Computed properties of CaCd3Si (P4/nmm)

The starting structure is that of SrAu3Ge (P4/nmm), with Au replaced by Cd and Sr replaced by Ca and Ge replaced by Si.

The geometry is from PBEsol (GPAW, 550 eV cutoff) under symmetry constraints. Values from the machine-learned potential PET-MAD-S 1.6 follow a separate relaxation.

Computing times, on virtual CPUs of a shared server
Method | k-points | One run
PBEsol (GPAW) | 5×5×6 | 2.5 min on 2 CPUs
rSCAN (VASP) | 5×5×6 | not given
PET-MAD-S 1.6 | n/a | under 1 s on 1 CPU
One run is the wall time to compute the 10-atom cell from scratch, at fixed geometry with those k-points, plus any analysis of its bands, orbitals and charges, which differs between methods.

The density of states is a broadened average over interpolated bands, and can be 20% or more from the value at the Fermi level itself.

Tetragonal, P4/nmm (No. 129, origin choice 1), with a = 6.154 Å, c = 5.906 Å
Si 2c (0, 1/2, 0.233)
Ca 2a (0, 0, 0)
Cd 4e (1/4, 1/4, 1/2), 2c (1/2, 0, 0.194)

Property | Method and value
Formation energy (eV/atom) | PBEsol gives −0.152, PET-MAD-S 1.6 gives −0.132
Volume per atom (Å³) | PBEsol gives 22.37, PET-MAD-S 1.6 gives 22.85
Bulk modulus (GPa) | PET-MAD-S 1.6 gives 53
Density of states within 0.4 eV of E_F (states/eV per atom) | PBEsol gives 0.37

It has no band gap in PBEsol.

At 0 K, PET-MAD-S 1.6 finds no imaginary vibration in a supercell of 80 atoms.